Relaxed structures: Sc2Ge2S5

In a sheet of Sc2Ge2S5, every Sc atom was replaced by Ga, Y or Sb. Each began in the structure of Sc2Ge2S5, and the atoms and the in-plane lattice relaxed within its symmetry.

A sheet of Sc2Ge2S5, relaxed in PBE (VASP):
9
Lattice="3.7875 0 0 -1.8937 3.2801 0 0 0 25.1554" pbc="T T F"
S 0 2.187 6.486
Sc 0 0 7.673
S 1.894 1.093 9.383
Ge 0 2.187 10.995
S 0 0 12.578
Ge 1.894 1.093 14.16
S 0 2.187 15.772
Sc 0 0 17.482
S 1.894 1.093 18.669

A sheet of Ga2Ge2S5, unstable to distortion according to a learned potential, relaxed in PBE (VASP):
9
Lattice="3.6804 0 0 -1.8402 3.1873 0 0 0 24.876" pbc="T T F"
S 0 2.125 6.443
Ga 0 0 7.542
S 1.84 1.062 9.252
Ge 0 2.125 10.82
S 0 0 12.438
Ge 1.84 1.062 14.056
S 0 2.125 15.624
Ga 0 0 17.334
S 1.84 1.062 18.433

A sheet of Y2Ge2S5, unstable to distortion according to a learned potential, relaxed in PBE (VASP):
9
Lattice="3.9601 0 0 -1.98 3.4295 0 0 0 25.517" pbc="T T F"
S 0 2.286 6.582
Y 0 0 7.844
S 1.98 1.143 9.663
Ge 0 2.286 11.232
S 0 0 12.758
Ge 1.98 1.143 14.285
S 0 2.286 15.854
Y 0 0 17.673
S 1.98 1.143 18.935

A sheet of Sb2Ge2S5, unstable to distortion according to a learned potential, relaxed in PBE (VASP):
9
Lattice="3.8881 0 0 -1.944 3.3672 0 0 0 25.1965" pbc="T T F"
S 0 2.245 6.199
Sb 0 0 7.636
S 1.944 1.122 9.489
Ge 0 2.245 11.026
S 0 0 12.598
Ge 1.944 1.122 14.17
S 0 2.245 15.708
Sb 0 0 17.561
S 1.944 1.122 18.998

A sheet of Ga2Ge2S5, held on the lattice of Sc2Ge2S5, relaxed in PBE (VASP):
9
Lattice="3.7872 0 0 -1.8936 3.2798 0 0 0 25.1554" pbc="T T F"
S 0 2.187 6.725
Ga 0 0 7.78
S 1.894 1.093 9.483
Ge 0 2.187 10.995
S 0 0 12.578
Ge 1.894 1.093 14.16
S 0 2.187 15.673
Ga 0 0 17.376
S 1.894 1.093 18.431
